Orthorhombic MnPt3Co2 from first principles

This crystal was built from MnFe3Co2 (Pm; itself made from Fe by substitution) by replacing Fe by Pt.

Method
The geometry is from PBEsol (VASP, 500 eV cutoff) under symmetry constraints. Single-point runs followed with v2-sregTM (VASP). Values from r2SCAN (VASP) follow a separate relaxation.

Computing times, on virtual CPUs of a shared Intel Xeon server
Method | k-points | One run
PBEsol (VASP) | 15×9×5 | not given
v2-sregTM (VASP) | 15×9×5 | not given
r2SCAN (VASP) | 15×9×5 | not given
PBEsol+DMFT (w2dynamics) | 14×8×6 | 17 min on 8 CPUs
One run is the wall time to compute the 6-atom cell from scratch, at fixed geometry with those k-points, plus any analysis of its bands, orbitals and charges, which differs between methods. DMFT's k-points and times are for primitive cells, which can have fewer atoms, and one run covers its bands and all the iterations of its loop.

The formation energy's elemental references include antiferromagnetic fcc Mn. v2-sregTM is a simplified and regularised form of Tao and Mo's meta-GGA. The density of states is a broadened average over interpolated bands, and can be 20% or more from the value at the Fermi level itself. The spins were started parallel, and another order may lie lower.

Properties
Property | Method and value
Formation energy (eV/atom) | PBEsol gives −0.026, r2SCAN gives −0.220
Spin moment per atom (μB) | PBEsol gives 1.31, v2-sregTM gives 1.39, r2SCAN gives 1.51
Volume per atom (Å³) | PBEsol gives 13.29, r2SCAN gives 14.02
Density of states at E_F (states/eV per atom) | PBEsol gives 1.26, v2-sregTM gives 0.71, r2SCAN gives 0.54

It has no band gap in PBEsol, and the states at the Fermi level are mainly Co d, Pt d and Mn d. The machine-learned potential SevenNet-l3i5 has no result, as it relaxes the parent to another structure. Dynamical mean-field theory (PBEsol+DMFT in w2dynamics; U = 7.3 eV and J = 0.88 eV on Co d; U = 6 eV and J = 0.76 eV on Mn d) describes the paramagnet at 600 K. Such results depend on U and J. The paramagnet is a metal whose carriers scatter off the localised d electrons of Mn, so no mass enhancement is given. It has unscreened d moments of up to 3.5 μB.

Structure
The crystal is orthorhombic (Pmm2). Its primitive cell in extended XYZ format, in Å:
6
Lattice="2.681 0 -0.0004 0 4.1223 0 0.001 0 7.2161" pbc="T T T"
Mn 2.459 0 7.041
Pt 1.118 2.061 6.251
Pt 2.458 2.061 3.768
Pt 1.117 0 2.174
Co 1.118 0 4.763
Co 2.458 2.061 1.256